Relaxed structures: IrIn6Se2S

The amount of Sn in IrIn6Se2S was varied, by putting it in place of one In atom (site 6 of 6) in cells of 50, 30 and 10 atoms. In each cell the atoms and the lattice relaxed.

IrIn6Se2S (P1), relaxed in r2SCAN:
10
Lattice="6.6292 0.0076 -0.0213 -3.2731 5.9177 0.0074 -1.2168 -2.8922 7.0423" pbc="T T T"
Ir 1.186 5 1.11
In -1.093 4.865 2.342
In -1.538 0.784 2.999
In 1.974 3.423 3.053
Se 1.079 0.978 3.834
S -2.185 3.062 3.928
Se 4.439 -0.84 5.229
In 0.14 0.126 6.476
In 1.841 -2.276 6.565
In 2.101 3.03 7.021

Sn substituting for In (site 6 of 6) in IrIn6Se2S (P1), 3.33% Sn, relaxed in PBEsol:
50
Lattice="-1.1528 8.9161 6.9896 -9.8245 -5.8832 0.0574 2.0299 -8.7721 6.9744" pbc="T T T"
Ir -2.064 -0.908 1.116
In -4.398 -1.012 2.242
In -7.771 -6.984 2.282
In -4.881 -5.125 3
In -1.506 0.816 2.982
In -1.382 -2.486 3.078
Sn -7.924 -2.447 3.135
Se -8.716 -4.89 3.913
Se -2.296 -4.906 3.867
S -5.479 -2.819 3.908
Se -5.461 0.969 3.863
S -2.184 3.062 3.948
S -8.765 -8.729 4.011
Se 0.984 -6.701 5.162
Se -8.694 -0.889 5.21
Se -2.181 -0.82 5.214
Se -5.505 -6.774 5.279
In -6.497 -11.661 6.437
In -7.92 -8.089 6.542
In -1.39 -8.109 6.499
In -3.151 -5.804 6.478
In -4.61 -2.201 6.514
In -6.348 0.097 6.465
In 0.129 0.119 6.457
In -1.46 3.619 6.504
In -7.887 3.69 6.508
In -3.127 6.008 6.466
In -1.178 -2.919 6.928
In -4.468 -8.862 7.003
In -4.468 2.986 6.977
In -7.723 -2.938 7.078
Ir -3.298 -3.795 8.106
Ir -6.606 2.083 8.113
Ir -0.085 2.105 8.094
Ir -6.64 -9.711 8.155
In -5.622 -3.9 9.258
In 0.862 -3.892 9.287
In -2.331 1.976 9.385
In -6.022 -7.93 9.972
In -9.278 -2.053 10
In -2.738 -2.068 9.973
In -2.609 -5.353 10.082
In -9.128 -5.347 10.081
In -5.865 0.528 10.082
S -6.672 -5.687 10.923
Se -6.684 -1.913 10.875
Se -0.148 -1.884 10.861
S -3.421 0.168 10.956
Se -3.453 -3.69 12.218
In -8.929 -5.735 13.922

Sn substituting for In (site 6 of 6) in IrIn6Se2S (P1), 3.33% Sn, relaxed in r2SCAN:
50
Lattice="-1.1887 8.9448 7.0322 -10.1365 -5.9601 0.1307 1.9794 -8.7818 6.9744" pbc="T T T"
Ir -2.091 -0.851 1.123
In -4.563 -0.93 1.946
In -8.003 -7.054 2.4
In -5.026 -5.104 2.895
In -1.552 0.862 3
In -1.472 -2.473 3.07
Sn -8.125 -2.544 3.226
S -5.599 -2.779 3.724
Se -2.456 -4.909 3.806
Se -5.636 0.932 3.838
Se -9.007 -4.961 4.032
S -2.34 3.052 4.02
S -9.12 -8.81 4.084
Se 0.98 -6.724 5.144
Se -2.249 -0.815 5.233
Se -8.785 -1.05 5.369
Se -5.567 -6.984 5.492
In -6.81 -11.737 6.536
In -1.365 -7.962 6.495
In -3.238 -5.793 6.507
In -4.622 -2.102 6.5
In -6.481 0.051 6.549
In 0.036 0.139 6.521
In -8.167 3.599 6.541
In -3.25 6.052 6.549
In -8.426 -8.276 6.708
In -1.803 3.537 6.671
In -1.34 -2.868 6.994
In -4.724 2.868 7.038
In -4.878 -9.014 7.189
In -8.177 -3.048 7.265
Ir -3.453 -3.777 8.145
Ir -6.896 2.033 8.207
Ir -0.243 2.107 8.173
Ir -7.078 -9.835 8.311
In -5.894 -3.806 9.061
In 0.858 -3.935 9.558
In -2.389 1.935 9.599
In -6.281 -7.993 10.025
In -9.432 -5.442 10.144
In -2.876 -5.371 10.136
In -9.622 -2.093 10.093
In -2.928 -2.089 10.055
In -6.121 0.509 10.213
S -6.908 -5.691 10.844
Se -6.995 -1.971 10.948
Se -0.271 -1.868 10.897
S -3.617 0.151 11.024
Se -3.639 -3.703 12.343
In -9.342 -5.733 14.078

Sn substituting for In (site 6 of 6) in IrIn6Se2S (P1), 5.56% Sn, relaxed in PBEsol:
30
Lattice="4.5677 -3.0319 -7.0122 -5.3799 2.8328 -6.877 10.0179 5.8572 -0.0914" pbc="T T T"
Ir 7.126 4.758 -12.849
In 4.758 4.683 -11.762
In 4.168 0.649 -11.084
In 7.647 6.481 -10.983
In 7.764 3.137 -10.915
Sn 1.131 3.222 -10.779
S 3.642 2.916 -10.088
Se 0.215 0.808 -9.957
Se 3.464 -0.905 -8.831
Se 6.968 4.736 -8.766
Se 0.472 4.728 -8.632
In 5.854 -0.006 -7.649
In -2.445 3.376 -7.506
In 11.148 3.525 -7.538
In 4.601 3.568 -7.494
In 9.265 5.729 -7.475
In 2.816 5.792 -7.479
In 4.524 -2.927 -7.088
In 8.017 2.741 -6.944
In 1.182 2.624 -6.807
Ir -1.115 1.918 -5.853
Ir 5.817 1.891 -5.873
In 3.39 1.859 -4.932
In -3.302 1.754 -4.466
In 6.419 3.642 -4.019
In -0.215 0.407 -3.92
S 2.304 0.096 -3.229
Se 2.25 3.754 -3.234
Se 9.046 3.816 -3.221
S 5.623 5.788 -2.961

Sn substituting for In (site 6 of 6) in IrIn6Se2S (P1), 5.56% Sn, relaxed in r2SCAN:
30
Lattice="4.6968 -3.0422 -7.05 -5.5035 2.7851 -6.8707 10.3232 5.9051 -0.0897" pbc="T T T"
Ir 7.397 4.753 -12.867
In 4.963 4.632 -11.925
In 4.318 0.653 -11.158
In 7.876 6.456 -10.969
In 8.015 3.103 -10.937
Sn 1.217 3.203 -10.774
S 3.802 2.933 -10.212
Se 0.199 0.792 -10.019
Se 3.55 -0.922 -8.888
Se 7.326 4.665 -8.699
Se 0.704 4.677 -8.577
In 5.929 0.028 -7.663
In 11.503 3.572 -7.555
In -2.631 3.235 -7.482
In 4.872 3.654 -7.5
In 3.037 5.841 -7.521
In 9.619 5.757 -7.461
In 4.578 -2.809 -7.058
In 8.221 2.608 -6.866
In 1.184 2.551 -6.745
Ir -1.161 1.907 -5.85
Ir 5.944 1.896 -5.859
In 3.478 1.863 -5.011
In -3.306 1.751 -4.379
In 6.617 3.666 -4.046
In -0.214 0.378 -3.949
S 2.321 0.082 -3.265
Se 9.304 3.835 -3.344
Se 2.302 3.729 -3.216
S 5.819 5.803 -2.981

Sn substituting for In (site 6 of 6) in IrIn6Se2S (P1), 16.7% Sn, relaxed in PBEsol:
10
Lattice="6.8625 0.0212 -0.0902 -3.3684 5.7857 0.1109 -1.3424 -2.7529 6.8895" pbc="T T T"
In -3.364 5.685 0.326
Ir 1.215 4.882 1.151
In -1.178 4.809 2.171
In -1.708 0.88 2.926
Sn 1.911 3.389 3.109
Se 0.988 0.971 3.753
S -2.4 3.103 3.876
Se 4.649 -0.842 5.131
In 2.017 -2.04 6.279
In 0.192 0.168 6.37

Sn substituting for In (site 6 of 6) in IrIn6Se2S (P1), 16.7% Sn, relaxed in r2SCAN:
10
Lattice="7.0101 0.0592 -0.1368 -3.4093 5.8131 0.1323 -1.4332 -2.7839 6.8939" pbc="T T T"
In 3.539 5.691 0.25
Ir 1.232 4.93 1.163
In -1.199 4.837 2.109
In -1.758 0.889 2.922
Sn 1.941 3.441 3.116
Se 0.999 1.014 3.712
S -2.454 3.126 3.83
Se 4.799 -0.857 5.158
In 1.979 -2.04 6.286
In 0.18 0.203 6.36
